Relaxed structures: ZnO

In ZnO, every O atom was replaced by S or Se. Each began in the structure of ZnO, and the atoms and the lattice relaxed within its symmetry.

ZnO (P63mc), relaxed in RPBE (SIESTA):
{"group": "P6_3mc", "cell": {"a": 3.313, "c": 5.334}, "sites": [["O", "2b", "1/3", "2/3", 0.38], ["Zn", "2b", "1/3", "2/3", 0.0003]]}
